Crystal record: HfV3Mn12 (Pmm2)

The starting structure is that of TiNb3Ni12 (Pmm2), with Ni replaced by Mn, Nb replaced by V, and Ti replaced by Hf.

Method
VASP relaxed the atoms and the lattice in PBE, with PBE PAW potentials (V_pv, Mn_pv, Hf_pv), a 520 eV cutoff, Gaussian smearing of 0.1 eV and 7×3×6 k-points along the computed cell's own vectors. The spins are collinear and spin–orbit coupling is left out, so no moment has an orbital part. An atom's moment is the part within a sphere round it, so the atoms' moments needn't add up to the cell's. In a test, such moments on V to Ni lay typically 0.2 to 0.4 μB from measured ordered moments. In a test, a search of spin orders like the one below ended with antiparallel spins for three in four known antiferromagnets, and with parallel ones for seven in eight ferromagnets.

Computing times, on virtual CPUs of a shared server
Method | k-points | Work | Runs | Total CPU time
PBE (VASP) | 7×3×6 | 1 cell of 16 atoms, relaxed | 6 | 6.9 h
A total includes any relaxation, mostly from another method's geometry, and further runs for band edges, spin states, other properties or references, whose cells and meshes can differ.

A machine-learned potential finds that the relaxed structure, once disturbed, distorts and gains about 90 meV per atom or more. The PBE formation energy is against the pure elements, each relaxed by the same method, and has no fitted corrections. In a test on known compounds, such values lay typically 0.05 eV per atom from measured enthalpies, and over 0.18 in one case of ten.

Structure
The crystal is orthorhombic, Pmm2 (No. 25), with a = 4.152 Å, b = 10.027 Å, c = 4.721 Å. These and the sites are of the conventional cell, and the computed one has 16 atoms.

Element | Site | Position | Spin moment in PBE (μB)
V | 1d | 1/2, 1/2, 0.2917 | −0.45
V | 2g | 0, 0.2305, 0.6205 | −0.42
Mn | 2h | 1/2, 0.1567, 0.9106 | 1.31
Mn | 2h | 1/2, 0.3836, 0.8108 | −0.72
Mn | 2g | 0, 0.3639, 0.0868 | 2.23
Mn | 2g | 0, 0.1212, 0.1745 | −0.21
Mn | 1a | 0, 0, 0.7561 | 0.81
Mn | 1b | 0, 1/2, 0.5945 | 2.13
Mn | 2h | 1/2, 0.2744, 0.3602 | 0.41
Hf | 1c | 1/2, 0, 0.4312 | −0.03

Results
Property | Method and value
Net spin moment of the 16-atom cell | PBE gives 7.68 μB
Formation energy | PBE gives 0.098 eV/atom
Volume | PBE gives 12.28 Å³ per atom

In PBE the state given has antiparallel spins that don't cancel, and no gap or one of under 0.1 eV. Its spins started with sizes of 2.5 μB on V and 4 μB on Mn. The crystal was first relaxed from a start with parallel spins, and two other patterns of signs were then tried at that geometry. The first state is the one given. The nearest other had antiparallel spins that don't cancel, with a net moment of 3.37 μB for this cell, and lay within 1 meV per atom of Mn or V of it, above or below. So small a difference leaves the true order open. The relaxation kept the symmetry of the atoms and their starting spins. Any distortions of under 0.02 Å were then averaged out.

As the formation energy is positive, the crystal is unstable against its elements in this method.